Relaxed structures: SrMg3Cu8

In SrMg3Cu8, one Cu atom in 24 (next to 6 Cu, 3 Mg and 3 Sr) was replaced by Mn, Ni or Zn. All runs used one cell of 36 atoms, in which the atoms and the lattice relaxed.

Mn substituting for Cu (next to 6 Cu, 3 Mg and 3 Sr) in SrMg3Cu8 (P3m1), 1 in 24, spin-polarized, relaxed in r2SCAN:
{"group": "P31m", "cell": {"a": 8.736, "c": 8.424}, "sites": [["Cu", "1a", 0, 0, 0.4302], ["Cu", "2b", "1/3", "2/3", 0.4332], ["Cu", "2b", "1/3", "2/3", 0.9305], ["Cu", "3c", 0, 0.167, 0.6734], ["Cu", "3c", 0, 0.8302, 0.1978], ["Cu", "6d", 0.1655, 0.6678, 0.2016], ["Cu", "6d", 0.1672, 0.5019, 0.6756], ["Mg", "3c", 0, 0.3338, 0.3943], ["Mg", "3c", 0, 0.6668, 0.4903], ["Mg", "3c", 0, 0.6677, 0.8343], ["Mn", "1a", 0, 0, 0.9289], ["Sr", "3c", 0, 0.3407, 0.0033]]}

Mn substituting for Cu (next to 6 Cu, 3 Mg and 3 Sr) in SrMg3Cu8 (P3m1), 1 in 24, spin-polarized, relaxed in PBEsol:
{"group": "P31m", "cell": {"a": 8.687, "c": 8.327}, "sites": [["Cu", "1a", 0, 0, 0.4306], ["Cu", "2b", "1/3", "2/3", 0.4326], ["Cu", "2b", "1/3", "2/3", 0.9316], ["Cu", "3c", 0, 0.1668, 0.6758], ["Cu", "3c", 0, 0.8307, 0.1948], ["Cu", "6d", 0.1651, 0.6672, 0.1987], ["Cu", "6d", 0.1669, 0.5017, 0.6761], ["Mg", "3c", 0, 0.3334, 0.392], ["Mg", "3c", 0, 0.6668, 0.4914], ["Mg", "3c", 0, 0.6683, 0.8414], ["Mn", "1a", 0, 0, 0.9298], ["Sr", "3c", 0, 0.3385, 0.0018]]}

Mn substituting for Cu (next to 6 Cu, 3 Mg and 3 Sr) in SrMg3Cu8 (P3m1), 1 in 24, spin-polarized, relaxed in HSE06:
{"group": "P31m", "cell": {"a": 8.878, "c": 8.548}, "sites": [["Cu", "1a", 0, 0, 0.4297], ["Cu", "2b", "1/3", "2/3", 0.4338], ["Cu", "2b", "1/3", "2/3", 0.9311], ["Cu", "3c", 0, 0.1675, 0.6717], ["Cu", "3c", 0, 0.8301, 0.1976], ["Cu", "6d", 0.1657, 0.6683, 0.2025], ["Cu", "6d", 0.167, 0.502, 0.6758], ["Mg", "3c", 0, 0.334, 0.3958], ["Mg", "3c", 0, 0.6668, 0.4891], ["Mg", "3c", 0, 0.6682, 0.8324], ["Mn", "1a", 0, 0, 0.9282], ["Sr", "3c", 0, 0.3427, 0.0041]]}

Ni substituting for Cu (next to 6 Cu, 3 Mg and 3 Sr) in SrMg3Cu8 (P3m1), 1 in 24, relaxed in r2SCAN:
{"group": "P31m", "cell": {"a": 8.691, "c": 8.384}, "sites": [["Cu", "1a", 0, 0, 0.5684], ["Cu", "2b", "1/3", "2/3", 0.0689], ["Cu", "2b", "1/3", "2/3", 0.5692], ["Cu", "3c", 0, 0.1684, 0.8028], ["Cu", "3c", 0, 0.8354, 0.3224], ["Cu", "6d", 0.1642, 0.4983, 0.8019], ["Cu", "6d", 0.1677, 0.6661, 0.3248], ["Mg", "3c", 0, 0.3302, 0.1615], ["Mg", "3c", 0, 0.3336, 0.5093], ["Mg", "3c", 0, 0.6674, 0.6048], ["Ni", "1a", 0, 0, 0.0653], ["Sr", "3c", 0, 0.6691, 0.9995]]}

Ni substituting for Cu (next to 6 Cu, 3 Mg and 3 Sr) in SrMg3Cu8 (P3m1), 1 in 24, relaxed in PBEsol:
{"group": "P31m", "cell": {"a": 8.654, "c": 8.304}, "sites": [["Cu", "1a", 0, 0, 0.5682], ["Cu", "2b", "1/3", "2/3", 0.0683], ["Cu", "2b", "1/3", "2/3", 0.569], ["Cu", "3c", 0, 0.1684, 0.8045], ["Cu", "3c", 0, 0.835, 0.3218], ["Cu", "6d", 0.1642, 0.4983, 0.8036], ["Cu", "6d", 0.1673, 0.6662, 0.3242], ["Mg", "3c", 0, 0.3304, 0.1564], ["Mg", "3c", 0, 0.3335, 0.5084], ["Mg", "3c", 0, 0.6673, 0.6074], ["Ni", "1a", 0, 0, 0.0649], ["Sr", "3c", 0, 0.669, 0.0001]]}

Ni substituting for Cu (next to 6 Cu, 3 Mg and 3 Sr) in SrMg3Cu8 (P3m1), 1 in 24, relaxed in HSE06:
{"group": "P31m", "cell": {"a": 8.804, "c": 8.532}, "sites": [["Cu", "1a", 0, 0, 0.4326], ["Cu", "2b", "1/3", "2/3", 0.4309], ["Cu", "2b", "1/3", "2/3", 0.931], ["Cu", "3c", 0, 0.1646, 0.6782], ["Cu", "3c", 0, 0.8318, 0.1983], ["Cu", "6d", 0.1642, 0.6656, 0.1984], ["Cu", "6d", 0.1675, 0.5015, 0.6748], ["Mg", "3c", 0, 0.3324, 0.3964], ["Mg", "3c", 0, 0.6663, 0.4888], ["Mg", "3c", 0, 0.6701, 0.8364], ["Ni", "1a", 0, 0, 0.9356], ["Sr", "3c", 0, 0.3293, 0.0012]]}

Zn substituting for Cu (next to 6 Cu, 3 Mg and 3 Sr) in SrMg3Cu8 (P3m1), 1 in 24, relaxed in r2SCAN:
{"group": "P31m", "cell": {"a": 8.733, "c": 8.386}, "sites": [["Cu", "1a", 0, 0, 0.5697], ["Cu", "2b", "1/3", "2/3", 0.0684], ["Cu", "2b", "1/3", "2/3", 0.5675], ["Cu", "3c", 0, 0.1696, 0.8023], ["Cu", "3c", 0, 0.8331, 0.3268], ["Cu", "6d", 0.165, 0.4978, 0.7999], ["Cu", "6d", 0.1676, 0.6661, 0.324], ["Mg", "3c", 0, 0.3329, 0.5091], ["Mg", "3c", 0, 0.3334, 0.1634], ["Mg", "3c", 0, 0.6664, 0.6054], ["Sr", "3c", 0, 0.6625, 0.9975], ["Zn", "1a", 0, 0, 0.0723]]}

Zn substituting for Cu (next to 6 Cu, 3 Mg and 3 Sr) in SrMg3Cu8 (P3m1), 1 in 24, relaxed in PBEsol:
{"group": "P31m", "cell": {"a": 8.689, "c": 8.315}, "sites": [["Cu", "1a", 0, 0, 0.5694], ["Cu", "2b", "1/3", "2/3", 0.0677], ["Cu", "2b", "1/3", "2/3", 0.5676], ["Cu", "3c", 0, 0.1695, 0.8035], ["Cu", "3c", 0, 0.833, 0.3261], ["Cu", "6d", 0.165, 0.4978, 0.802], ["Cu", "6d", 0.1675, 0.6663, 0.3234], ["Mg", "3c", 0, 0.3332, 0.5082], ["Mg", "3c", 0, 0.3341, 0.1584], ["Mg", "3c", 0, 0.6664, 0.6079], ["Sr", "3c", 0, 0.663, 0.9982], ["Zn", "1a", 0, 0, 0.0712]]}

Zn substituting for Cu (next to 6 Cu, 3 Mg and 3 Sr) in SrMg3Cu8 (P3m1), 1 in 24, relaxed in HSE06:
{"group": "P31m", "cell": {"a": 8.871, "c": 8.492}, "sites": [["Cu", "1a", 0, 0, 0.5704], ["Cu", "2b", "1/3", "2/3", 0.0679], ["Cu", "2b", "1/3", "2/3", 0.5673], ["Cu", "3c", 0, 0.1697, 0.8037], ["Cu", "3c", 0, 0.8331, 0.327], ["Cu", "6d", 0.1649, 0.4976, 0.7995], ["Cu", "6d", 0.1674, 0.6656, 0.324], ["Mg", "3c", 0, 0.3324, 0.1638], ["Mg", "3c", 0, 0.3328, 0.51], ["Mg", "3c", 0, 0.6663, 0.6037], ["Sr", "3c", 0, 0.662, 0.9975], ["Zn", "1a", 0, 0, 0.0719]]}
